Relaxed structures: TiIrSi2

One point defect at a time was put into TiIrSi2: Ti-on-Si antisite (6-fold site); Ir vacancy. The perfect cell has 32 atoms. Its lattice was held, and the atoms relaxed.

A neutral Ti-on-Si antisite (6-fold site) in TiIrSi2 (P21/m), 32-atom cell, relaxed in PBEsol (VASP):
32
Lattice="0 7.9835 0 4.1172 -3.9918 -5.7041 -5.1378 0 -6.4637" pbc="T T T"
Ir -0.002 -1.015 -10.829
Ir -0.002 3.01 -10.829
Si -0.052 0.998 -9.403
Si 0.052 -2.994 -9.247
Si -1.515 -0.991 -8.923
Si -1.515 2.987 -8.923
Ti -3.823 -1.006 -8.185
Ti -3.823 3.002 -8.185
Ti 0.797 -0.866 -7.835
Ti 0.797 2.862 -7.835
Ir -1.592 4.99 -7.471
Ir -1.548 0.998 -7.424
Si -3.942 0.998 -6.497
Si -3.953 4.99 -6.481
Si -1.626 -1.015 -6.07
Si 0.668 0.998 -6.078
Si -1.626 3.011 -6.07
Ti 0.658 4.99 -6.125
Si 2.845 -1.012 -5.695
Si 2.845 3.008 -5.695
Ir 0.517 -0.944 -4.696
Ir 0.517 2.94 -4.696
Ti -1.806 0.998 -4.392
Ti -1.826 4.99 -4.364
Ti 2.787 0.998 -3.994
Ti 2.84 4.99 -3.971
Si 0.501 4.99 -3.285
Si 0.497 0.998 -3.216
Si -0.999 2.986 -2.8
Si -0.999 6.993 -2.8
Ir -0.998 0.998 -1.337
Ir -1.007 4.99 -1.334

A neutral Ir vacancy in TiIrSi2 (P21/m), 32-atom cell, relaxed in PBEsol (VASP):
31
Lattice="0 7.9835 0 4.1172 -3.9918 -5.7041 -5.1378 0 -6.4637" pbc="T T T"
Ir -0.065 -1.01 -10.913
Ir -0.065 3.005 -10.913
Si -0.038 -2.994 -9.376
Si -0.013 0.998 -9.41
Si -1.497 -0.965 -8.941
Si -1.497 2.961 -8.941
Ti -3.802 -0.934 -8.177
Ti -3.802 2.93 -8.177
Ti 0.77 -1.061 -7.783
Ti 0.77 3.057 -7.783
Ir -1.65 4.99 -7.465
Ir -1.371 0.998 -7.381
Ir 3.075 0.998 -7.011
Si -3.667 0.998 -6.463
Si -4.004 4.99 -6.54
Si 0.738 0.998 -6.075
Si 0.503 4.99 -6.104
Si -1.661 -1.027 -6.048
Si -1.661 3.023 -6.048
Si 2.889 -1.194 -5.817
Si 2.889 3.19 -5.817
Ir 0.563 -1.016 -4.748
Ir 0.563 3.012 -4.748
Ti -1.776 0.998 -4.391
Ti -1.815 4.99 -4.349
Ti 2.771 0.998 -4.046
Ti 2.761 4.99 -3.929
Si 0.435 4.99 -3.218
Si 0.436 0.998 -3.12
Si -0.986 2.834 -2.666
Si -0.986 7.145 -2.666
